Relaxed structures: Li2TaNbO6

In Li2TaNbO6, one Ta atom in 4 was replaced by Ti, Zr or Mo. All runs used one cell of 40 atoms, in which the atoms and the lattice relaxed.

Li2TaNbO6 (R3), relaxed in HSE06:
{"group": "R3", "cell": {"a": 5.135, "c": 13.809}, "sites": [["Li", "3a", 0, 0, 0.2216], ["Li", "3a", 0, 0, 0.7175], ["Nb", "3a", 0, 0, 0.5015], ["O", "9b", 0.0091, 0.6267, 0.7689], ["O", "9b", 0.0104, 0.3816, 0.269], ["Ta", "3a", 0, 0, 0.0022]]}

Ti substituting for Ta in Li2TaNbO6 (R3), 1 in 4, spin-polarized, relaxed in PBEsol:
{"group": "R3", "cell": {"a": 10.253, "c": 13.785}, "sites": [["Li", "3a", 0, 0, 0.2816], ["Li", "3a", 0, 0, 0.786], ["Li", "9b", 0.0037, 0.5024, 0.7773], ["Li", "9b", 0.1694, 0.3393, 0.615], ["Nb", "3a", 0, 0, 0.4985], ["Nb", "9b", 0.001, 0.4999, 0.4979], ["O", "9b", 0.0038, 0.3141, 0.7322], ["O", "9b", 0.0053, 0.1898, 0.232], ["O", "9b", 0.0067, 0.8145, 0.7307], ["O", "9b", 0.007, 0.6912, 0.2303], ["O", "9b", 0.017, 0.8561, 0.3978], ["O", "9b", 0.021, 0.162, 0.8981], ["O", "9b", 0.1697, 0.1435, 0.064], ["O", "9b", 0.1714, 0.022, 0.5653], ["Ta", "9b", 0.0009, 0.5012, 0.9962], ["Ti", "3a", 0, 0, 0.9982]]}

Ti substituting for Ta in Li2TaNbO6 (R3), 1 in 4, spin-polarized, relaxed in r2SCAN:
{"group": "R3", "cell": {"a": 10.251, "c": 13.833}, "sites": [["Li", "3a", 0, 0, 0.2812], ["Li", "3a", 0, 0, 0.7846], ["Li", "9b", 0.0032, 0.5014, 0.7783], ["Li", "9b", 0.1676, 0.3367, 0.6156], ["Nb", "3a", 0, 0, 0.4989], ["Nb", "9b", 0.0021, 0.4999, 0.499], ["O", "9b", 0.0037, 0.3146, 0.7313], ["O", "9b", 0.0055, 0.6896, 0.2307], ["O", "9b", 0.0059, 0.1895, 0.2313], ["O", "9b", 0.0069, 0.8148, 0.7303], ["O", "9b", 0.0162, 0.8551, 0.3974], ["O", "9b", 0.0182, 0.1615, 0.8978], ["O", "9b", 0.1682, 0.1445, 0.0642], ["O", "9b", 0.1717, 0.0224, 0.5648], ["Ta", "9b", 0.0012, 0.5015, 0.9969], ["Ti", "3a", 0, 0, 0.997]]}

Zr substituting for Ta in Li2TaNbO6 (R3), 1 in 4, spin-polarized, relaxed in PBEsol:
{"group": "R3", "cell": {"a": 10.304, "c": 13.88}, "sites": [["Li", "3a", 0, 0, 0.2843], ["Li", "3a", 0, 0, 0.7795], ["Li", "9b", 0.0003, 0.4994, 0.2811], ["Li", "9b", 0.1662, 0.8315, 0.1121], ["Nb", "3a", 0, 0, 0.4986], ["Nb", "9b", 0.1675, 0.8292, 0.8309], ["O", "9b", 0.0031, 0.8149, 0.7321], ["O", "9b", 0.005, 0.6902, 0.2338], ["O", "9b", 0.0056, 0.3161, 0.7304], ["O", "9b", 0.0058, 0.1899, 0.2322], ["O", "9b", 0.016, 0.1647, 0.8929], ["O", "9b", 0.0199, 0.8586, 0.3989], ["O", "9b", 0.1721, 0.0254, 0.565], ["O", "9b", 0.177, 0.6921, 0.7325], ["Ta", "9b", 0.1667, 0.3334, 0.3311], ["Zr", "3a", 0, 0, 0.9927]]}
